Sr3Pb3Sn2O2 (R-3m)

Sr3Pb3Sn2O2 was modelled from Sr3SnO (Pm-3m) by making a 1 + 1 superlattice of Sr and Pb (111) planes.

Method
Our DFT code relaxed the cell in r2SCAN, with our DFT code's soft PAW datasets, plane waves to 500 eV, Gaussian smearing of 0.1 eV. A copy was also relaxed with the hybrid HISS (our DFT code), PBEsol (our DFT code) and the machine-learned potential SevenNet-0.

Computing times, on virtual CPUs of a shared AMD EPYC server
Method | k-points | One run
r2SCAN (our DFT code) | 6×6×6 | 81 s on 1 CPU
r2SCAN (VASP) | 6×6×6 | not given
PBEsol (our DFT code) | 6×6×6 | 46 s on 1 CPU
r2SCAN+rVV10 (VASP) | 6×6×6 | not given
mTASK (VASP) | 6×6×6 | not given
HISS (our DFT code) | 6×6×6 | 50 s on 8 CPUs
SevenNet-0 | n/a | under 1 s on 1 CPU
One run is the wall time to compute the 10-atom cell from scratch, at fixed geometry with those k-points, plus any analysis of its bands, orbitals and charges, which differs between methods.

A machine-learned potential finds that this structure, once disturbed, distorts and gains at least 42 meV per atom. HISS tends to make a metal's bands too wide and its moments too large, so a GGA is often nearer to measurement. HISS is a doubly range-separated hybrid on PBE, with exact exchange only at middle range. The density of states is a broadened average over interpolated bands, and can be 20% or more from the value at the Fermi level itself.

Properties
Property | r2SCAN | HISS | PBEsol | SevenNet-0
Formation energy (eV/atom) | −1.057 | n/a | −1.001 | −1.019
Volume per atom (Å³) | 26.47 | 26.19 | 25.69 | 27.06
Bulk modulus (GPa) | n/a | 53 | 52 | 56
Density of states within 0.4 eV of E_F (states/eV per atom) | 0.26 | 0.20 | 0.31 | n/a
Shear modulus (GPa) | n/a | 29 | 27 | 17
Debye temperature from elasticity (K) | n/a | 224 | 215 | 174

It has no band gap in r2SCAN, and the states at the Fermi level are mainly Pb p and Sn p. It has none in HISS either.

Stability
At 0 K, PBEsol finds it unstable, with imaginary vibration at the zone centre (down to 65i cm⁻¹).

Structure
data_Sr3Pb3Sn2O2
_symmetry_space_group_name_H-M 'R-3m'
_symmetry_Int_Tables_number 166
_cell_length_a 7.238
_cell_length_b 7.238
_cell_length_c 17.504
_cell_angle_alpha 90
_cell_angle_beta 90
_cell_angle_gamma 120
loop_
_atom_site_label
_atom_site_fract_x
_atom_site_fract_y
_atom_site_fract_z
O1 0 0 0.2401
Pb1 0 0.5 0
Sr1 0 0.5 0.5
Sn1 0 0 0
Sn2 0 0 0.5